Relaxed structures: Mn2Au3Al

In Mn2Au3Al, one Au atom in 12 (next to 4 Al, 1 Au and 5 Mn) was replaced by Ag, Cd or Pt. All runs used one cell of 24 atoms, in which the atoms and the lattice relaxed.

Mn2Au3Al (P4mm), spin-polarized, relaxed in r2SCAN:
{"group": "P4mm", "cell": {"a": 3.429, "c": 8.431}, "sites": [["Al", "1b", 0.5, 0.5, 0.1756], ["Au", "1a", 0, 0, 0.3191], ["Au", "1a", 0, 0, 0.662], ["Au", "1b", 0.5, 0.5, 0.8563], ["Mn", "1a", 0, 0, 0.9944], ["Mn", "1b", 0.5, 0.5, 0.5121]]}

Mn2Au3Al (P4mm), spin-polarized, relaxed in PBEsol:
{"group": "P4mm", "cell": {"a": 3.364, "c": 8.342}, "sites": [["Al", "1b", 0.5, 0.5, 0.1699], ["Au", "1a", 0, 0, 0.3233], ["Au", "1a", 0, 0, 0.6643], ["Au", "1b", 0.5, 0.5, 0.8526], ["Mn", "1a", 0, 0, 0.999], ["Mn", "1b", 0.5, 0.5, 0.5105]]}

Ag substituting for Au (next to 4 Al, 1 Au and 5 Mn) in Mn2Au3Al (P4mm), 1 in 12, spin-polarized, relaxed in r2SCAN:
{"group": "I4mm", "cell": {"a": 6.85, "c": 16.918}, "sites": [["Ag", "2a", 0, 0, 0.3382], ["Al", "8c", 0.247, 0.247, 0.9131], ["Au", "2a", 0, 0, 0.1704], ["Au", "2a", 0, 0, 0.6681], ["Au", "2a", 0, 0, 0.8401], ["Au", "4b", 0, 0.5, 0.1688], ["Au", "4b", 0, 0.5, 0.3403], ["Au", "8c", 0.2498, 0.2498, 0.0721], ["Mn", "2a", 0, 0, 0.0032], ["Mn", "2a", 0, 0, 0.5018], ["Mn", "4b", 0, 0.5, 0.0028], ["Mn", "8c", 0.2487, 0.2487, 0.7436]]}

Ag substituting for Au (next to 4 Al, 1 Au and 5 Mn) in Mn2Au3Al (P4mm), 1 in 12, spin-polarized, relaxed in PBEsol:
{"group": "I4mm", "cell": {"a": 6.711, "c": 16.77}, "sites": [["Ag", "2a", 0, 0, 0.337], ["Al", "8c", 0.2478, 0.2478, 0.9158], ["Au", "2a", 0, 0, 0.1693], ["Au", "2a", 0, 0, 0.6671], ["Au", "2a", 0, 0, 0.8377], ["Au", "4b", 0, 0.5, 0.1678], ["Au", "4b", 0, 0.5, 0.338], ["Au", "8c", 0.2493, 0.2493, 0.074], ["Mn", "2a", 0, 0, 0.0001], ["Mn", "2a", 0, 0, 0.5005], ["Mn", "4b", 0, 0.5, 0.0002], ["Mn", "8c", 0.2487, 0.2487, 0.7445]]}

Cd substituting for Au (next to 4 Al, 1 Au and 5 Mn) in Mn2Au3Al (P4mm), 1 in 12, spin-polarized, relaxed in r2SCAN:
{"group": "I4mm", "cell": {"a": 6.906, "c": 16.856}, "sites": [["Al", "8c", 0.2385, 0.2385, 0.9137], ["Au", "2a", 0, 0, 0.1709], ["Au", "2a", 0, 0, 0.6663], ["Au", "2a", 0, 0, 0.8386], ["Au", "4b", 0, 0.5, 0.1691], ["Au", "4b", 0, 0.5, 0.341], ["Au", "8c", 0.2498, 0.2498, 0.5722], ["Cd", "2a", 0, 0, 0.3362], ["Mn", "2a", 0, 0, 0.0059], ["Mn", "2a", 0, 0, 0.5015], ["Mn", "4b", 0, 0.5, 0.0035], ["Mn", "8c", 0.2452, 0.2452, 0.7426]]}

Cd substituting for Au (next to 4 Al, 1 Au and 5 Mn) in Mn2Au3Al (P4mm), 1 in 12, spin-polarized, relaxed in PBEsol:
{"group": "I4mm", "cell": {"a": 6.73, "c": 16.816}, "sites": [["Al", "8c", 0.2345, 0.2345, 0.9171], ["Au", "2a", 0, 0, 0.17], ["Au", "2a", 0, 0, 0.6648], ["Au", "2a", 0, 0, 0.8331], ["Au", "4b", 0, 0.5, 0.1679], ["Au", "4b", 0, 0.5, 0.338], ["Au", "8c", 0.2499, 0.2499, 0.0744], ["Cd", "2a", 0, 0, 0.3365], ["Mn", "2a", 0, 0, 0.003], ["Mn", "2a", 0, 0, 0.4991], ["Mn", "4b", 0, 0.5, 0.0003], ["Mn", "8c", 0.2463, 0.2463, 0.744]]}

Pt substituting for Au (next to 4 Al, 1 Au and 5 Mn) in Mn2Au3Al (P4mm), 1 in 12, spin-polarized, relaxed in r2SCAN:
{"group": "I4mm", "cell": {"a": 6.819, "c": 16.891}, "sites": [["Al", "8c", 0.2413, 0.2413, 0.4112], ["Au", "2a", 0, 0, 0.1689], ["Au", "2a", 0, 0, 0.6702], ["Au", "2a", 0, 0, 0.841], ["Au", "4b", 0, 0.5, 0.1689], ["Au", "4b", 0, 0.5, 0.3399], ["Au", "8c", 0.2494, 0.2494, 0.0718], ["Mn", "2a", 0, 0, 0.0005], ["Mn", "2a", 0, 0, 0.5031], ["Mn", "4b", 0, 0.5, 0.0022], ["Mn", "8c", 0.2473, 0.2473, 0.2453], ["Pt", "2a", 0, 0, 0.3417]]}

Pt substituting for Au (next to 4 Al, 1 Au and 5 Mn) in Mn2Au3Al (P4mm), 1 in 12, spin-polarized, relaxed in PBEsol:
{"group": "I4mm", "cell": {"a": 6.708, "c": 16.67}, "sites": [["Al", "8c", 0.2419, 0.2419, 0.4137], ["Au", "2a", 0, 0, 0.1681], ["Au", "2a", 0, 0, 0.669], ["Au", "2a", 0, 0, 0.8393], ["Au", "4b", 0, 0.5, 0.168], ["Au", "4b", 0, 0.5, 0.3382], ["Au", "8c", 0.2494, 0.2494, 0.0734], ["Mn", "2a", 0, 0, 0.5011], ["Mn", "2a", 0, 0, 0.9992], ["Mn", "4b", 0, 0.5, 0.0006], ["Mn", "8c", 0.2475, 0.2475, 0.2457], ["Pt", "2a", 0, 0, 0.3391]]}
